Relaxed structures: CrAu3

In CrAu3, every Au atom was replaced by Al, Ni, Cu or Hg. Each began in the structure of CrAu3, and the atoms and the lattice relaxed within its symmetry.

CrAu3 (I4/mmm), spin-polarized, relaxed in LDA (our DFT code):
{"group": "I4/mmm", "cell": {"a": 4.032, "c": 7.791}, "sites": [["Au", "2b", 0, 0, 0.5], ["Au", "4d", 0, 0.5, 0.25], ["Cr", "2a", 0, 0, 0]]}

CrAu3 (I4/mmm), spin-polarized, relaxed in mBEEF (VASP):
{"group": "I4/mmm", "cell": {"a": 4.066, "c": 7.941}, "sites": [["Au", "2b", 0, 0, 0.5], ["Au", "4d", 0, 0.5, 0.25], ["Cr", "2a", 0, 0, 0]]}

CrAu3 (I4/mmm), spin-polarized, relaxed in HSE06 (our DFT code):
{"group": "I4/mmm", "cell": {"a": 4.141, "c": 7.991}, "sites": [["Au", "2b", 0, 0, 0.5], ["Au", "4d", 0, 0.5, 0.25], ["Cr", "2a", 0, 0, 0]]}

CrAl3 (I4/mmm), spin-polarized, relaxed in PBEsol (VASP):
{"group": "I4/mmm", "cell": {"a": 3.76, "c": 7.998}, "sites": [["Al", "2b", 0, 0, 0.5], ["Al", "4d", 0, 0.5, 0.25], ["Cr", "2a", 0, 0, 0]]}

CrAl3 (I4/mmm), spin-polarized, relaxed in HSE06 (our DFT code):
{"group": "I4/mmm", "cell": {"a": 3.877, "c": 8.102}, "sites": [["Al", "2b", 0, 0, 0.5], ["Al", "4d", 0, 0.5, 0.25], ["Cr", "2a", 0, 0, 0]]}

CrNi3 (I4/mmm), spin-polarized, relaxed in PBEsol (VASP):
{"group": "I4/mmm", "cell": {"a": 3.459, "c": 7.056}, "sites": [["Cr", "2a", 0, 0, 0], ["Ni", "2b", 0, 0, 0.5], ["Ni", "4d", 0, 0.5, 0.25]]}

CrNi3 (I4/mmm), spin-polarized, relaxed in LDA (our DFT code):
{"group": "I4/mmm", "cell": {"a": 3.409, "c": 6.996}, "sites": [["Cr", "2a", 0, 0, 0], ["Ni", "2b", 0, 0, 0.5], ["Ni", "4d", 0, 0.5, 0.25]]}

CrNi3 (started in I4/mmm), spin-polarized, relaxed in r2SCAN (our DFT code):
{"group": "P4/mmm", "cell": {"a": 3.496, "c": 7.148}, "sites": [["Cr", "1a", 0, 0, 0], ["Cr", "1d", 0.5, 0.5, 0.5], ["Ni", "1b", 0, 0, 0.5], ["Ni", "1c", 0.5, 0.5, 0], ["Ni", "4i", 0, 0.5, 0.2499]]}

CrNi3 (started in I4/mmm), spin-polarized, relaxed in HSE06 (our DFT code) (doubtful):
{"group": "P4/mmm", "cell": {"a": 3.627, "c": 7.204}, "sites": [["Cr", "1a", 0, 0, 0], ["Cr", "1d", 0.5, 0.5, 0.5], ["Ni", "1b", 0, 0, 0.5], ["Ni", "1c", 0.5, 0.5, 0], ["Ni", "4i", 0, 0.5, 0.2512]]}

CrCu3 (I4/mmm), spin-polarized, relaxed in PBEsol (VASP):
{"group": "I4/mmm", "cell": {"a": 3.697, "c": 7.034}, "sites": [["Cr", "2a", 0, 0, 0], ["Cu", "2b", 0, 0, 0.5], ["Cu", "4d", 0, 0.5, 0.25]]}

CrCu3 (I4/mmm), spin-polarized, relaxed in LDA (our DFT code):
{"group": "I4/mmm", "cell": {"a": 3.645, "c": 6.904}, "sites": [["Cr", "2a", 0, 0, 0], ["Cu", "2b", 0, 0, 0.5], ["Cu", "4d", 0, 0.5, 0.25]]}

CrCu3 (I4/mmm), spin-polarized, relaxed in HSE06 (our DFT code):
{"group": "I4/mmm", "cell": {"a": 3.773, "c": 7.348}, "sites": [["Cr", "2a", 0, 0, 0], ["Cu", "2b", 0, 0, 0.5], ["Cu", "4d", 0, 0.5, 0.25]]}

CrHg3 (I4/mmm), spin-polarized, not the ground state, unstable to distortion according to a learned potential, relaxed in LDA (our DFT code):
{"group": "I4/mmm", "cell": {"a": 4.174, "c": 8.754}, "sites": [["Cr", "2a", 0, 0, 0], ["Hg", "2b", 0, 0, 0.5], ["Hg", "4d", 0, 0.5, 0.25]]}

CrHg3 (I4/mmm), spin-polarized, not the ground state, unstable to distortion according to a learned potential, relaxed in mBEEF (VASP):
{"group": "I4/mmm", "cell": {"a": 4.324, "c": 9.025}, "sites": [["Cr", "2a", 0, 0, 0], ["Hg", "2b", 0, 0, 0.5], ["Hg", "4d", 0, 0.5, 0.25]]}

CrHg3 (I4/mmm), spin-polarized, not the ground state, unstable to distortion according to a learned potential, relaxed in r2SCAN (our DFT code):
{"group": "I4/mmm", "cell": {"a": 4.346, "c": 9.052}, "sites": [["Cr", "2a", 0, 0, 0], ["Hg", "2b", 0, 0, 0.5], ["Hg", "4d", 0, 0.5, 0.25]]}

CrHg3 (I4/mmm), spin-polarized, not the ground state, unstable to distortion according to a learned potential, relaxed in HSE06 (our DFT code):
{"group": "I4/mmm", "cell": {"a": 4.419, "c": 8.865}, "sites": [["Cr", "2a", 0, 0, 0], ["Hg", "2b", 0, 0, 0.5], ["Hg", "4d", 0, 0.5, 0.25]]}

CrCu3 (I4/mmm), held on the lattice of CrAu3, spin-polarized, relaxed in PBEsol (VASP):
{"group": "I4/mmm", "cell": {"a": 4.068, "c": 7.884}, "sites": [["Cr", "2a", 0, 0, 0], ["Cu", "2b", 0, 0, 0.5], ["Cu", "4d", 0, 0.5, 0.25]]}

CrCu3 (I4/mmm), held on the lattice of CrAu3, spin-polarized, relaxed in LDA (our DFT code):
{"group": "I4/mmm", "cell": {"a": 4.032, "c": 7.791}, "sites": [["Cr", "2a", 0, 0, 0], ["Cu", "2b", 0, 0, 0.5], ["Cu", "4d", 0, 0.5, 0.25]]}

CrCu3 (I4/mmm), held on the lattice of CrAu3, spin-polarized, relaxed in r2SCAN (our DFT code):
{"group": "I4/mmm", "cell": {"a": 4.116, "c": 7.995}, "sites": [["Cr", "2a", 0, 0, 0], ["Cu", "2b", 0, 0, 0.5], ["Cu", "4d", 0, 0.5, 0.25]]}

CrCu3 (I4/mmm), held on the lattice of CrAu3, spin-polarized, relaxed in HSE06 (our DFT code):
{"group": "I4/mmm", "cell": {"a": 4.141, "c": 7.991}, "sites": [["Cr", "2a", 0, 0, 0], ["Cu", "2b", 0, 0, 0.5], ["Cu", "4d", 0, 0.5, 0.25]]}
